Relaxed structures: FeGe2

Hydrostatic pressure was applied to FeGe2. The atoms and the lattice relaxed at each pressure.

FeGe2 (Fmmm), at 5 GPa, spin-polarized, relaxed in PBEsol (GPAW):
{"group": "Fmmm", "cell": {"a": 4.837, "b": 8.145, "c": 8.16}, "sites": [["Fe", "8f", 0.25, 0.25, 0.25], ["Ge", "8h", 0, 0.1564, 0], ["Ge", "8i", 0, 0, 0.3439]]}

FeGe2 (Fmmm), at 10 GPa, spin-polarized, relaxed in PBEsol (GPAW):
{"group": "Fmmm", "cell": {"a": 4.798, "b": 8.069, "c": 8.084}, "sites": [["Fe", "8f", 0.25, 0.25, 0.25], ["Ge", "8h", 0, 0.1564, 0], ["Ge", "8i", 0, 0, 0.344]]}

FeGe2 (Fmmm), at 20 GPa, spin-polarized, relaxed in PBEsol (GPAW):
{"group": "Fmmm", "cell": {"a": 4.732, "b": 7.942, "c": 7.959}, "sites": [["Fe", "8f", 0.25, 0.25, 0.25], ["Ge", "8h", 0, 0.1564, 0.5], ["Ge", "8i", 0, 0, 0.156]]}
